Relaxed structures: YMoN3

In YMoN3, a fraction x of the Y atoms was replaced by Bi. Every composition used one cell of 20 atoms with 4 of these sites, and the atoms and the lattice relaxed.

YMoN3 (C2/c), relaxed in r2SCAN (VASP):
{"group": "C2/c", "cell": {"a": 10.931, "b": 9.387, "c": 6.2, "beta": 110.67}, "sites": [["Mo", "8f", 0.2097, 0.4078, 0.7363], ["N", "8f", 0.1107, 0.1118, 0.1522], ["N", "8f", 0.1346, 0.2409, 0.6511], ["N", "8f", 0.1413, 0.4944, 0.9539], ["Y", "4e", 0, 0.0872, 0.75], ["Y", "4e", 0, 0.3023, 0.25]]}

YMoN3 (C2/c), relaxed in PBEsol (VASP):
{"group": "C2/c", "cell": {"a": 10.826, "b": 9.247, "c": 6.138, "beta": 110.22}, "sites": [["Mo", "8f", 0.2099, 0.4072, 0.7399], ["N", "8f", 0.1096, 0.1132, 0.1507], ["N", "8f", 0.1357, 0.2382, 0.6457], ["N", "8f", 0.1393, 0.4876, 0.9619], ["Y", "4e", 0, 0.0867, 0.75], ["Y", "4e", 0, 0.3061, 0.25]]}

Y3BiMo4N12 (C2), relaxed in PBEsol (VASP):
{"group": "C2", "cell": {"a": 10.92, "b": 9.26, "c": 6.111, "beta": 109.47}, "sites": [["Bi", "2b", 0, 0.0843, 0.5], ["Mo", "4c", 0.2084, 0.4075, 0.491], ["Mo", "4c", 0.2089, 0.5944, 0.989], ["N", "4c", 0.1124, 0.1153, 0.9109], ["N", "4c", 0.1144, 0.8775, 0.3953], ["N", "4c", 0.1309, 0.2419, 0.3869], ["N", "4c", 0.134, 0.7615, 0.8893], ["N", "4c", 0.1374, 0.4838, 0.7161], ["N", "4c", 0.1398, 0.5187, 0.2177], ["Y", "2a", 0, 0.3123, 0], ["Y", "2a", 0, 0.9132, 0], ["Y", "2b", 0, 0.6888, 0.5]]}

YBiMo2N6 (C2/c), relaxed in PBEsol (VASP):
{"group": "C2/c", "cell": {"a": 10.623, "b": 9.73, "c": 6.125, "beta": 107.54}, "sites": [["Bi", "4e", 0, 0.2795, 0.25], ["Mo", "8f", 0.2065, 0.4123, 0.7602], ["N", "8f", 0.1089, 0.1033, 0.1464], ["N", "8f", 0.1319, 0.2537, 0.6455], ["N", "8f", 0.1548, 0.4618, 0.0196], ["Y", "4e", 0, 0.0922, 0.75]]}

YBi3Mo4N12 (C2), relaxed in PBEsol (VASP):
{"group": "C2", "cell": {"a": 10.789, "b": 9.755, "c": 6.14, "beta": 107.42}, "sites": [["Bi", "2a", 0, 0.2833, 0], ["Bi", "2a", 0, 0.9019, 0], ["Bi", "2b", 0, 0.7163, 0.5], ["Mo", "4c", 0.2072, 0.411, 0.5054], ["Mo", "4c", 0.2082, 0.5877, 0.0085], ["N", "4c", 0.1104, 0.8936, 0.4081], ["N", "4c", 0.1118, 0.1137, 0.8934], ["N", "4c", 0.129, 0.7438, 0.8896], ["N", "4c", 0.1304, 0.2535, 0.3942], ["N", "4c", 0.1558, 0.5352, 0.2631], ["N", "4c", 0.1587, 0.4642, 0.7647], ["Y", "2b", 0, 0.0929, 0.5]]}

BiMoN3 (C2/c), relaxed in PBEsol (VASP):
{"group": "C2/c", "cell": {"a": 10.947, "b": 10.004, "c": 6.104, "beta": 106.58}, "sites": [["Bi", "4e", 0, 0.1087, 0.75], ["Bi", "4e", 0, 0.2957, 0.25], ["Mo", "8f", 0.2129, 0.4074, 0.763], ["N", "8f", 0.1152, 0.1334, 0.1517], ["N", "8f", 0.1194, 0.2623, 0.6415], ["N", "8f", 0.1711, 0.4684, 0.022]]}
